Relaxed structures: TiAuCu2

Films of TiAuCu2 with (110) faces were cut to different thicknesses. Each has the bulk's composition, and bare surfaces. The in-plane lattice was held at the bulk's, and all atoms relaxed.

The (110) surface of TiAuCu2 (P4/mmm), 4.5 Å film, spin-polarized, relaxed in PBEsol (GPAW):
8
Lattice="5.6974 0 0 0 4.4568 0 0 0 15.228" pbc="T T F"
Au 2.849 2.228 6.384
Ti 0 2.228 6.514
Cu 1.391 0 6.626
Cu 4.306 0 6.626
Cu 1.391 2.228 8.602
Cu 4.306 2.228 8.602
Ti 0 0 8.714
Au 2.849 0 8.844

The (110) surface of TiAuCu2 (P4/mmm), 6.7 Å film, spin-polarized, relaxed in PBEsol (GPAW):
12
Lattice="5.6974 0 0 0 4.4568 0 0 0 17.456" pbc="T T F"
Ti 0 2.228 6.507
Au 2.849 2.228 6.538
Cu 1.368 0 6.551
Cu 4.329 0 6.551
Ti 0 0 8.728
Au 2.849 0 8.728
Cu 1.339 2.228 8.728
Cu 4.358 2.228 8.728
Cu 1.368 0 10.905
Cu 4.329 0 10.905
Ti 0 2.228 10.949
Au 2.849 2.228 10.918

The (110) surface of TiAuCu2 (P4/mmm), 8.9 Å film, spin-polarized, relaxed in PBEsol (GPAW):
16
Lattice="5.6974 0 0 0 4.4568 0 0 0 19.6841" pbc="T T F"
Ti 0 2.228 6.459
Au 2.849 2.228 6.491
Cu 1.393 0 6.596
Cu 4.304 0 6.596
Ti 0 0 8.713
Cu 1.342 2.228 8.666
Cu 4.356 2.228 8.666
Au 2.849 0 8.829
Au 2.849 2.228 10.855
Cu 1.342 0 11.018
Cu 4.356 0 11.018
Ti 0 2.228 10.971
Cu 1.393 2.228 13.088
Cu 4.304 2.228 13.088
Ti 0 0 13.225
Au 2.849 0 13.193
